Relaxed structures: GaAlN2

In GaAlN2, every Ga atom was replaced by B or In. Each began in the structure of GaAlN2, and the atoms and the lattice relaxed within its symmetry.

BAlN2 (Pmn21), relaxed in PBEsol (VASP):
{"group": "Pmn2_1", "cell": {"a": 2.821, "b": 5.044, "c": 4.498}, "sites": [["Al", "2a", 0, 0.0965, 0.0043], ["B", "2a", 0, 0.4177, 0.5011], ["N", "2a", 0, 0.1221, 0.5919], ["N", "2a", 0, 0.4485, 0.1427]]}

InAlN2 (Pmn21), held on the lattice of GaAlN2, relaxed in PBEsol (VASP):
{"group": "Pmn2_1", "cell": {"a": 3.146, "b": 5.447, "c": 5.093}, "sites": [["Al", "2a", 0, 0.082, 0.0032], ["In", "2a", 0, 0.3896, 0.4975], ["N", "2a", 0, 0.0371, 0.6457], ["N", "2a", 0, 0.3967, 0.0936]]}
